Relaxed structures: AgMnPO4

In AgMnPO4, one P atom in 4 (site 1 of 2) was replaced by Si or Sn. All runs used one cell of 28 atoms, in which the atoms and the lattice relaxed.

AgMnPO4 (P-1), spin-polarized, relaxed in r2SCAN (VASP):
{"group": "P-1", "cell": {"a": 5.722, "b": 6.627, "c": 9.666, "alpha": 74.47, "beta": 80.4, "gamma": 77.68}, "sites": [["Ag", "2i", 0.1762, 0.4766, 0.7592], ["Ag", "2i", 0.3069, 0.6231, 0.1224], ["Mn", "2i", 0.2169, 0.8317, 0.4283], ["Mn", "2i", 0.3365, 0.9339, 0.7873], ["O", "2i", 0.0734, 0.7358, 0.8774], ["O", "2i", 0.1309, 0.1623, 0.4423], ["O", "2i", 0.2229, 0.1203, 0.9348], ["O", "2i", 0.2284, 0.9311, 0.1996], ["O", "2i", 0.2292, 0.527, 0.4056], ["O", "2i", 0.3459, 0.2345, 0.6273], ["O", "2i", 0.373, 0.2779, 0.1055], ["O", "2i", 0.4333, 0.7831, 0.6108], ["P", "2i", 0.1872, 0.1486, 0.0886], ["P", "2i", 0.3121, 0.2903, 0.4638]]}

AgMnPO4 (P-1), spin-polarized, relaxed in PBE (VASP):
{"group": "P-1", "cell": {"a": 6.039, "b": 6.606, "c": 9.757, "alpha": 75.86, "beta": 78.06, "gamma": 79.09}, "sites": [["Ag", "2i", 0.1742, 0.4678, 0.7734], ["Ag", "2i", 0.3106, 0.6029, 0.1391], ["Mn", "2i", 0.2123, 0.8266, 0.4389], ["Mn", "2i", 0.3385, 0.9282, 0.7898], ["O", "2i", 0.0547, 0.758, 0.8555], ["O", "2i", 0.1421, 0.1518, 0.456], ["O", "2i", 0.2328, 0.1093, 0.9449], ["O", "2i", 0.2329, 0.9127, 0.2064], ["O", "2i", 0.2421, 0.519, 0.4233], ["O", "2i", 0.3387, 0.2304, 0.6407], ["O", "2i", 0.3739, 0.2663, 0.1189], ["O", "2i", 0.4379, 0.7875, 0.6031], ["P", "2i", 0.1955, 0.1323, 0.1012], ["P", "2i", 0.317, 0.283, 0.4772]]}

Si substituting for P (site 1 of 2) in AgMnPO4 (P-1), 1 in 4, spin-polarized, relaxed in r2SCAN (VASP):
28
Lattice="5.6788 0.0403 -0.0185 1.4098 6.4378 -0.0104 1.6748 2.2236 9.2097" pbc="T T T"
O 5.727 5.886 0.573
P 1.422 1.153 0.817
O 2.698 2.016 0.992
O 5.821 2.034 1.024
Ag 2.882 4.288 1.167
O 2.871 6.471 1.876
Mn 4.242 0.945 1.96
Ag 5.862 3.921 2.234
O 5.411 5.814 3.391
O 4.249 2.263 3.483
O 2.673 4.423 3.735
Mn 3.052 6.347 3.941
O 1.618 1.957 4.12
Si 2.943 2.92 4.253
P 5.764 5.788 4.906
Mn 5.557 2.402 5.215
O 6.992 6.679 5.164
O 6.012 4.389 5.428
O 4.498 6.394 5.585
O 3.49 2.85 5.815
Ag 3.007 4.711 6.991
Mn 4.489 7.773 7.197
O 5.983 2.261 7.323
Ag 5.963 4.433 8.05
O 2.946 6.638 8.139
O 6.076 6.721 8.161
P 7.368 7.559 8.359
O 3.072 2.791 8.629

Si substituting for P (site 1 of 2) in AgMnPO4 (P-1), 1 in 4, spin-polarized, relaxed in PBE (VASP):
28
Lattice="6.026 -0.0824 0.0822 1.3566 6.4 -0.0925 1.8941 2.0315 9.3134" pbc="T T T"
O 5.926 5.796 0.479
P 1.555 1.002 0.979
O 2.843 1.893 1.146
O 6.29 1.754 1.347
Ag 2.96 4.093 1.375
O 3.009 6.25 1.945
Mn 4.487 0.86 2.021
Ag 6.107 3.781 2.105
O 5.754 5.612 3.279
O 4.489 2.114 3.648
O 2.916 4.298 3.948
Mn 3.176 6.207 4.075
O 1.832 1.82 4.263
Si 3.179 2.77 4.451
P 6.047 5.591 4.817
O 7.296 6.482 5.109
Mn 5.957 2.197 5.221
O 6.274 4.179 5.349
O 4.777 6.234 5.499
O 3.668 2.704 6.041
Ag 3.214 4.521 7.17
Mn 4.798 7.519 7.265
O 6.333 2.123 7.416
O 3.006 6.561 7.928
Ag 6.377 4.25 8.03
O 6.459 6.459 8.132
P 7.756 7.333 8.335
O 3.39 2.483 8.87

Sn substituting for P (site 1 of 2) in AgMnPO4 (P-1), 1 in 4, spin-polarized, relaxed in r2SCAN (VASP):
28
Lattice="5.6705 0.4482 -0.0852 1.833 6.8902 -0.2107 1.7089 2.1731 9.1078" pbc="T T T"
O 6.053 6.742 0.227
O 5.713 2.748 0.715
P 1.314 1.384 0.893
Ag 2.653 4.667 0.918
O 2.529 2.162 1.45
O 2.758 7.172 1.691
Mn 4.397 1.219 1.914
Ag 5.466 4.564 1.901
O 3.114 4.853 3.068
O 5.729 6.408 3.151
O 4.515 2.406 3.518
Mn 3.482 6.73 3.655
Sn 2.727 3.263 4.096
O 1.503 1.779 4.398
P 6.219 6.261 4.629
O 6.638 4.787 4.932
O 7.412 7.176 4.894
Mn 5.467 2.519 5.164
O 4.998 6.63 5.493
O 3.722 3.082 5.876
Mn 4.888 8.365 6.922
Ag 3.678 4.988 7.025
O 6.207 2.533 7.069
Ag 6.545 4.96 7.614
O 6.637 7.422 7.661
O 3.503 7.026 7.939
P 7.842 8.314 7.952
O 3.266 3.005 8.602

Sn substituting for P (site 1 of 2) in AgMnPO4 (P-1), 1 in 4, spin-polarized, relaxed in PBE (VASP):
28
Lattice="5.7849 0.4764 -0.1174 1.8971 6.9834 -0.2716 1.7061 2.141 9.1851" pbc="T T T"
O 6.237 6.89 0.111
O 5.821 2.795 0.671
P 1.304 1.368 0.911
Ag 2.624 4.699 0.962
O 2.553 2.133 1.453
O 2.772 7.27 1.686
Mn 4.437 1.238 1.892
Ag 5.564 4.58 1.903
O 3.178 4.916 3.103
O 5.81 6.46 3.089
O 4.547 2.403 3.516
Mn 3.53 6.818 3.629
Sn 2.754 3.291 4.136
O 1.478 1.796 4.4
P 6.33 6.363 4.58
O 7.551 7.285 4.795
O 6.747 4.888 4.948
Mn 5.544 2.52 5.163
O 5.11 6.787 5.449
O 3.789 3.102 5.929
Ag 3.807 5.034 7.026
Mn 5.065 8.424 6.956
O 6.339 2.511 7.06
Ag 6.776 4.974 7.569
O 6.842 7.479 7.623
P 8.05 8.396 7.913
O 3.623 7.072 7.974
O 3.252 2.92 8.699
